Relaxed structures: Ti3CoPd2Ge3

Biaxial strain was applied to Ti3CoPd2Ge3 in the (001) plane. Positive strain is tensile. Indices refer to the conventional cell of the ordered crystal (Amm2). On the hexagonal axes of the simpler crystal in which Co and Pd aren't told apart, (001) is of the type {11-20}. The atoms and the rest of the lattice relaxed, so that the only stress is the imposed one.

Ti3CoPd2Ge3 (Amm2), relaxed in r2SCAN (VASP):
{"group": "Amm2", "cell": {"a": 3.729, "b": 11.361, "c": 6.321}, "sites": [["Co", "2b", 0.5, 0, 0.7402], ["Ge", "2a", 0, 0, 0.9701], ["Ge", "4e", 0.5, 0.1617, 0.5091], ["Pd", "4e", 0.5, 0.1271, 0.1218], ["Ti", "2a", 0, 0, 0.4369], ["Ti", "4d", 0, 0.2102, 0.7956]]}

Ti3CoPd2Ge3 (Amm2), relaxed in PBEsol (GPAW):
{"group": "Amm2", "cell": {"a": 3.703, "b": 11.291, "c": 6.292}, "sites": [["Co", "2b", 0.5, 0, 0.7411], ["Ge", "2a", 0, 0, 0.9726], ["Ge", "4e", 0.5, 0.1623, 0.5085], ["Pd", "4e", 0.5, 0.1266, 0.1217], ["Ti", "2a", 0, 0, 0.4351], ["Ti", "4d", 0, 0.2097, 0.7953]]}

Ti3CoPd2Ge3 (Amm2), -0.5% biaxial strain in the (001) plane, relaxed in r2SCAN (VASP):
{"group": "Amm2", "cell": {"a": 3.71, "b": 11.305, "c": 6.352}, "sites": [["Co", "2b", 0.5, 0, 0.74], ["Ge", "2a", 0, 0, 0.9699], ["Ge", "4e", 0.5, 0.1619, 0.5091], ["Pd", "4e", 0.5, 0.1268, 0.1232], ["Ti", "2a", 0, 0, 0.4355], ["Ti", "4d", 0, 0.2098, 0.795]]}

Ti3CoPd2Ge3 (Amm2), -0.5% biaxial strain in the (001) plane, relaxed in PBEsol (GPAW):
{"group": "Amm2", "cell": {"a": 3.684, "b": 11.236, "c": 6.325}, "sites": [["Co", "2b", 0.5, 0, 0.7411], ["Ge", "2a", 0, 0, 0.9725], ["Ge", "4e", 0.5, 0.1623, 0.5085], ["Pd", "4e", 0.5, 0.1264, 0.1231], ["Ti", "2a", 0, 0, 0.4334], ["Ti", "4d", 0, 0.2093, 0.7949]]}

Ti3CoPd2Ge3 (Amm2), +0.5% biaxial strain in the (001) plane, relaxed in r2SCAN (VASP):
{"group": "Amm2", "cell": {"a": 3.748, "b": 11.419, "c": 6.29}, "sites": [["Co", "2b", 0.5, 0, 0.7402], ["Ge", "2a", 0, 0, 0.9702], ["Ge", "4e", 0.5, 0.1615, 0.5091], ["Pd", "4e", 0.5, 0.1274, 0.1204], ["Ti", "2a", 0, 0, 0.4385], ["Ti", "4d", 0, 0.2105, 0.7961]]}

Ti3CoPd2Ge3 (Amm2), +0.5% biaxial strain in the (001) plane, relaxed in PBEsol (GPAW):
{"group": "Amm2", "cell": {"a": 3.721, "b": 11.349, "c": 6.261}, "sites": [["Co", "2b", 0.5, 0, 0.741], ["Ge", "2a", 0, 0, 0.9726], ["Ge", "4e", 0.5, 0.1622, 0.5086], ["Pd", "4e", 0.5, 0.1268, 0.1204], ["Ti", "2a", 0, 0, 0.4366], ["Ti", "4d", 0, 0.21, 0.7959]]}

Ti3CoPd2Ge3 (Amm2), +1% biaxial strain in the (001) plane, relaxed in r2SCAN (VASP):
{"group": "Amm2", "cell": {"a": 3.766, "b": 11.476, "c": 6.259}, "sites": [["Co", "2b", 0.5, 0, 0.7401], ["Ge", "2a", 0, 0, 0.9703], ["Ge", "4e", 0.5, 0.1614, 0.5091], ["Pd", "4e", 0.5, 0.1277, 0.119], ["Ti", "2a", 0, 0, 0.44], ["Ti", "4d", 0, 0.2109, 0.7967]]}

Ti3CoPd2Ge3 (Amm2), +1% biaxial strain in the (001) plane, relaxed in PBEsol (GPAW):
{"group": "Amm2", "cell": {"a": 3.739, "b": 11.405, "c": 6.231}, "sites": [["Co", "2b", 0.5, 0, 0.7407], ["Ge", "2a", 0, 0, 0.9726], ["Ge", "4e", 0.5, 0.1621, 0.5087], ["Pd", "4e", 0.5, 0.1269, 0.1191], ["Ti", "2a", 0, 0, 0.4382], ["Ti", "4d", 0, 0.2103, 0.7964]]}

Ti3CoPd2Ge3 (Amm2), +1% biaxial strain in the (001) plane, other dimensions held, relaxed in r2SCAN (VASP):
{"group": "Amm2", "cell": {"a": 3.766, "b": 11.476, "c": 6.32}, "sites": [["Co", "2b", 0.5, 0, 0.7398], ["Ge", "2a", 0, 0, 0.9702], ["Ge", "4e", 0.5, 0.1615, 0.5088], ["Pd", "4e", 0.5, 0.1276, 0.1202], ["Ti", "2a", 0, 0, 0.4398], ["Ti", "4d", 0, 0.2104, 0.796]]}

Ti3CoPd2Ge3 (Amm2), +1% biaxial strain in the (001) plane, other dimensions held, relaxed in PBEsol (GPAW):
{"group": "Amm2", "cell": {"a": 3.739, "b": 11.405, "c": 6.293}, "sites": [["Co", "2b", 0.5, 0, 0.7407], ["Ge", "2a", 0, 0, 0.9725], ["Ge", "4e", 0.5, 0.1622, 0.5084], ["Pd", "4e", 0.5, 0.1268, 0.1203], ["Ti", "2a", 0, 0, 0.4377], ["Ti", "4d", 0, 0.2099, 0.7958]]}
